Relaxed structures: InN

A uniaxial stress strained InN along [0001]. Positive strain is tensile. The atoms and the rest of the lattice relaxed, so that the only stress is the imposed one.

InN (P63mc), +0.8% uniaxial strain along [0001], relaxed in PBEsol (GPAW):
{"group": "P6_3mc", "cell": {"a": 3.524, "c": 5.752}, "sites": [["In", "2b", "1/3", "2/3", 0.4983], ["N", "2b", "1/3", "2/3", 0.1217]]}

InN (P63mc), +1.6% uniaxial strain along [0001], relaxed in PBEsol (GPAW):
{"group": "P6_3mc", "cell": {"a": 3.517, "c": 5.798}, "sites": [["In", "2b", "1/3", "2/3", 0.4973], ["N", "2b", "1/3", "2/3", 0.1227]]}

InN (P63mc), +2.4% uniaxial strain along [0001], relaxed in PBEsol (GPAW):
{"group": "P6_3mc", "cell": {"a": 3.51, "c": 5.844}, "sites": [["In", "2b", "1/3", "2/3", 0.4963], ["N", "2b", "1/3", "2/3", 0.1237]]}

InN (P63mc), +2.4% uniaxial strain along [0001], other dimensions held, relaxed in PBEsol (GPAW):
{"group": "P6_3mc", "cell": {"a": 3.532, "c": 5.844}, "sites": [["In", "2b", "1/3", "2/3", 0.497], ["N", "2b", "1/3", "2/3", 0.123]]}
